Relaxed structures: Li4Zn4AsP3

In Li4Zn4AsP3, one Zn atom in 8 was replaced by Al or Ag. All runs used one cell of 24 atoms, in which the atoms and the lattice relaxed.

Li4Zn4AsP3 (P-43m), relaxed in LDA (GPAW):
{"group": "P-43m", "cell": {"a": 5.656}, "sites": [["As", "1a", 0, 0, 0], ["Li", "4e", 0.2521, 0.2521, 0.7479], ["P", "3c", 0, 0.5, 0.5], ["Zn", "4e", 0.2539, 0.2539, 0.2539]]}

Al substituting for Zn in Li4Zn4AsP3 (P-43m), 1 in 8, relaxed in LDA (GPAW):
{"group": "R3m", "cell": {"a": 8.016, "c": 19.622}, "sites": [["Al", "3a", 0, 0, 0.6271], ["As", "3a", 0, 0, 0.5002], ["As", "3a", 0, 0, 0.9995], ["Li", "3a", 0, 0, 0.373], ["Li", "3a", 0, 0, 0.8738], ["Li", "9b", 0.009, 0.5045, 0.874], ["Li", "9b", 0.1685, 0.3369, 0.7105], ["P", "9b", 0.0007, 0.5004, 0.5002], ["P", "9b", 0.1682, 0.3364, 0.3331], ["Zn", "3a", 0, 0, 0.1271], ["Zn", "9b", 0.168, 0.336, 0.9567], ["Zn", "9b", 0.1718, 0.3436, 0.4585]]}

Ag substituting for Zn in Li4Zn4AsP3 (P-43m), 1 in 8, relaxed in LDA (GPAW):
{"group": "R3m", "cell": {"a": 8.028, "c": 19.629}, "sites": [["Ag", "3a", 0, 0, 0.6283], ["As", "3a", 0, 0, 0.0002], ["As", "3a", 0, 0, 0.4972], ["Li", "3a", 0, 0, 0.3732], ["Li", "3a", 0, 0, 0.8738], ["Li", "9b", 0.0076, 0.5038, 0.374], ["Li", "9b", 0.1677, 0.3353, 0.2099], ["P", "9b", 0.0078, 0.5039, 0.0008], ["P", "9b", 0.1669, 0.3338, 0.8333], ["Zn", "3a", 0, 0, 0.1271], ["Zn", "9b", 0.1684, 0.3368, 0.457], ["Zn", "9b", 0.1707, 0.3414, 0.9584]]}
